Relaxed structures: GaAlO3

A uniaxial stress strained GaAlO3 along [0001]. Positive strain is tensile. The atoms and the rest of the lattice relaxed, so that the only stress is the imposed one.

GaAlO3 (R3c), -1% uniaxial strain along [0001], relaxed in PBE (Quantum ESPRESSO) (doubtful):
{"group": "R3c", "cell": {"a": 4.949, "c": 13.214}, "sites": [["Al", "6a", 0, 0, 0.3509], ["Ga", "6a", 0, 0, 0.1405], ["O", "18b", 0.0392, 0.3531, 0.9196]]}

GaAlO3 (R3c), -2% uniaxial strain along [0001], relaxed in PBE (Quantum ESPRESSO) (doubtful):
{"group": "R3c", "cell": {"a": 4.96, "c": 13.08}, "sites": [["Al", "6a", 0, 0, 0.1488], ["Ga", "6a", 0, 0, 0.3602], ["O", "18b", 0.0196, 0.3135, 0.747]]}

GaAlO3 (R3c), -3% uniaxial strain along [0001], relaxed in PBE (Quantum ESPRESSO) (doubtful):
{"group": "R3c", "cell": {"a": 4.971, "c": 12.947}, "sites": [["Al", "6a", 0, 0, 0.3515], ["Ga", "6a", 0, 0, 0.1392], ["O", "18b", 0.0396, 0.3533, 0.9198]]}

GaAlO3 (R3c), -3% uniaxial strain along [0001], other dimensions held, relaxed in PBE (Quantum ESPRESSO) (doubtful):
{"group": "R3c", "cell": {"a": 4.939, "c": 12.947}, "sites": [["Al", "6a", 0, 0, 0.1487], ["Ga", "6a", 0, 0, 0.3607], ["O", "18b", 0.0197, 0.373, 0.4135]]}
